Relaxed structures: SrAuAg2

Films of SrAuAg2 with (11-20) faces were cut to different thicknesses. Each has the bulk's composition, and bare surfaces. The in-plane lattice was held at the bulk's, and all atoms relaxed.

SrAuAg2 (R3m), relaxed in LDA (SIESTA):
{"group": "R3m", "cell": {"a": 4.62, "c": 14.938}, "sites": [["Ag", "3a", 0, 0, 0.2056], ["Ag", "3a", 0, 0, 0.5007], ["Au", "3a", 0, 0, 0.7907], ["Sr", "3a", 0, 0, 0.9998]]}

The (11-20) surface of SrAuAg2 (R3m), 4.7 Å film, relaxed in r2SCAN (VASP):
8
Lattice="7.4746 -0.0178 0 -1.5314 5.6003 0 0 0 15.3311" pbc="T T F"
Ag 6.618 2.807 6.444
Ag 0.835 5.081 6.435
Au 5.154 0.421 6.59
Sr 3.051 2.809 6.703
Sr 0.08 0.018 8.628
Au 0.651 3.231 8.741
Ag 3.646 0.016 8.887
Ag 5.338 2.272 8.896

The (11-20) surface of SrAuAg2 (R3m), 4.7 Å film, relaxed in PBEsol (VASP):
8
Lattice="7.387 -0.0002 0 -1.5004 5.5295 0 0 0 15.3311" pbc="T T F"
Ag 6.572 2.767 6.452
Ag 0.842 5.022 6.459
Au 5.076 0.448 6.591
Sr 3.011 2.785 6.709
Sr 0.068 0.02 8.622
Au 0.632 3.213 8.74
Ag 3.629 0.002 8.879
Ag 5.286 2.257 8.872

The (11-20) surface of SrAuAg2 (R3m), 4.7 Å film, relaxed in LDA (SIESTA):
8
Lattice="7.2972 0.0237 0 -1.4643 5.4551 0 0 0 15.3311" pbc="T T F"
Ag 6.498 2.774 6.481
Ag 0.83 4.971 6.467
Au 5.044 0.438 6.564
Sr 2.976 2.751 6.701
Sr 0.06 0.011 8.631
Au 0.663 3.154 8.767
Ag 3.582 0.034 8.851
Ag 5.211 2.255 8.864

The (11-20) surface of SrAuAg2 (R3m), 7.0 Å film, relaxed in r2SCAN (VASP):
12
Lattice="7.4746 -0.0178 0 -1.5314 5.6003 0 0 0 17.6623" pbc="T T F"
Ag 0.777 5.061 6.447
Ag -0.648 2.649 6.48
Au 5.08 0.474 6.559
Sr 3.028 2.845 6.572
Sr 0.011 0.002 8.831
Ag 3.51 0.178 8.831
Ag 5.319 2.362 8.831
Au 0.769 3.208 8.831
Au 5.08 0.474 11.103
Sr 3.028 2.845 11.09
Ag -0.648 2.649 11.182
Ag 0.777 5.061 11.215

The (11-20) surface of SrAuAg2 (R3m), 7.0 Å film, relaxed in PBEsol (VASP):
12
Lattice="7.387 -0.0002 0 -1.5004 5.5295 0 0 0 17.6623" pbc="T T F"
Ag -0.611 2.582 6.509
Ag 0.779 5.002 6.484
Au 5.008 0.489 6.571
Sr 2.997 2.822 6.597
Sr 0 0.008 8.831
Ag 3.483 0.19 8.831
Ag 5.272 2.342 8.831
Au 0.743 3.206 8.831
Au 5.008 0.489 11.091
Sr 2.997 2.822 11.065
Ag -0.611 2.582 11.154
Ag 0.779 5.002 11.179

The (11-20) surface of SrAuAg2 (R3m), 7.0 Å film, relaxed in LDA (SIESTA):
12
Lattice="7.2972 0.0237 0 -1.4643 5.4551 0 0 0 17.6623" pbc="T T F"
Ag -0.624 2.59 6.53
Ag 0.774 4.963 6.503
Au 4.98 0.475 6.565
Sr 2.963 2.785 6.612
Ag 3.484 0.161 8.831
Ag 5.194 2.336 8.831
Au 0.755 3.153 8.831
Sr 5.831 5.478 8.831
Au 4.98 0.475 11.097
Ag -0.624 2.59 11.132
Sr 2.963 2.785 11.05
Ag 0.774 4.963 11.159

The (11-20) surface of SrAuAg2 (R3m), 9.3 Å film, relaxed in r2SCAN (VASP):
16
Lattice="7.4746 -0.0178 0 -1.5314 5.6003 0 0 0 19.9934" pbc="T T F"
Au 5.102 0.454 6.504
Ag -0.695 2.7 6.505
Ag 0.8 5.062 6.474
Sr 3.013 2.813 6.585
Sr 0 0.01 8.766
Ag 3.669 0.071 8.839
Ag 5.29 2.321 8.83
Au 0.721 3.243 8.836
Au 5.224 0.434 11.158
Sr 2.971 2.801 11.227
Ag 6.641 2.862 11.154
Ag 0.787 5.13 11.164
Sr 0.041 0.022 13.409
Ag 5.303 2.253 13.519
Au 0.599 3.263 13.489
Ag 2.277 5.491 13.488

The (11-20) surface of SrAuAg2 (R3m), 9.3 Å film, relaxed in PBEsol (VASP):
16
Lattice="7.387 -0.0002 0 -1.5004 5.5295 0 0 0 19.9934" pbc="T T F"
Au 5.03 0.476 6.53
Ag -0.675 2.653 6.531
Ag 0.811 5.002 6.52
Sr 2.98 2.788 6.619
Sr 7.38 0.014 8.784
Ag 5.242 2.3 8.841
Au 0.691 3.231 8.839
Ag 3.658 0.05 8.852
Ag 6.602 2.815 11.141
Au 5.135 0.466 11.154
Sr 2.936 2.779 11.21
Ag 0.798 5.065 11.152
Sr 0.037 0.023 13.375
Ag 5.254 2.238 13.474
Au 0.586 3.241 13.464
Ag 2.268 5.418 13.463

The (11-20) surface of SrAuAg2 (R3m), 9.3 Å film, relaxed in LDA (SIESTA):
16
Lattice="7.2972 0.0237 0 -1.4643 5.4551 0 0 0 19.9934" pbc="T T F"
Ag 0.808 4.957 6.542
Au 5 0.46 6.552
Ag -0.687 2.658 6.569
Sr 2.951 2.753 6.638
Sr 0 0.006 8.792
Ag 3.606 0.066 8.86
Ag 5.169 2.3 8.854
Au 0.719 3.164 8.858
Au 5.1 0.448 11.135
Ag 6.522 2.805 11.134
Ag 0.788 5.016 11.14
Sr 2.916 2.746 11.201
Sr 0.034 0.014 13.356
Au 0.619 3.175 13.442
Ag 2.229 5.398 13.424
Ag 5.189 2.242 13.451
